Tetragonal CoNiB2 from first principles

This crystal was built from FeNiB2 (I-4m2; itself made from FeB by substitution) by replacing Fe by Co.

The geometry is from PBEsol (Quantum ESPRESSO, 45 Ry cutoff) under symmetry constraints. Values from the machine-learned potential MACE-MPA-0 and optB86b-vdW (VASP) follow a separate relaxation.

Computing times, on virtual CPUs of a shared server
Method | k-points | One run
PBEsol (Quantum ESPRESSO) | 13×13×13 | 1.9 min on 8 CPUs
optB86b-vdW (VASP) | 13×13×13 | not given
r2SCAN (VASP) | 13×13×13 | not given
MACE-MPA-0 | n/a | under 1 s on 1 CPU
One run is the wall time to compute the 8-atom cell from scratch, at fixed geometry with those k-points, plus any analysis of its bands, orbitals and charges, which differs between methods.

The density of states is a broadened average over interpolated bands, and can be 20% or more from the value at the Fermi level itself. The properties listed below are for a state with no moment on Co or Ni.

The crystal is tetragonal (I-4m2). Its primitive cell in fractional coordinates:
a, b, c = 2.941, 2.941, 7.44 Å; α, β, γ = 101.4°, 78.6°, 90°
B 0.3354 0.6646 0.3292
B 0.0932 0.4068 0.8135
B 0.4068 0.0932 0.1865
B 0.6646 0.3354 0.6708
Co 0.8057 0.1943 0.3887
Co 0.1943 0.8057 0.6113
Ni 0.5522 0.9478 0.8956
Ni 0.9478 0.5522 0.1044

Formation energy (eV/atom): PBEsol gives −0.362, MACE-MPA-0 gives −0.297, optB86b-vdW gives −0.331
Volume per atom (Å³): PBEsol gives 7.72, MACE-MPA-0 gives 7.88, optB86b-vdW gives 7.88
Bulk modulus (GPa): MACE-MPA-0 gives 250
Density of states at E_F (states/eV per atom): PBEsol gives 0.31, optB86b-vdW gives 0.32

It has no band gap in PBEsol, and the states at the Fermi level are mainly Co d and Ni d.

At 0 K, MACE-MPA-0 finds no imaginary vibration in a supercell of 32 atoms.